Relaxed structures: YbSnWO6

In YbSnWO6, every Sn atom was replaced by Ti or Zr. Each began in the structure of YbSnWO6, and the atoms and the lattice relaxed within its symmetry.

YbTiWO6 (P4mm), held on the lattice of YbSnWO6, relaxed in PBEsol (VASP):
{"group": "P4mm", "cell": {"a": 3.862, "c": 8.021}, "sites": [["O", "1b", 0.5, 0.5, 0.503], ["O", "1b", 0.5, 0.5, 0.9775], ["O", "2c", 0, 0.5, 0.2202], ["O", "2c", 0, 0.5, 0.7467], ["Ti", "1b", 0.5, 0.5, 0.276], ["W", "1b", 0.5, 0.5, 0.7452], ["Yb", "1a", 0, 0, 0.0647]]}
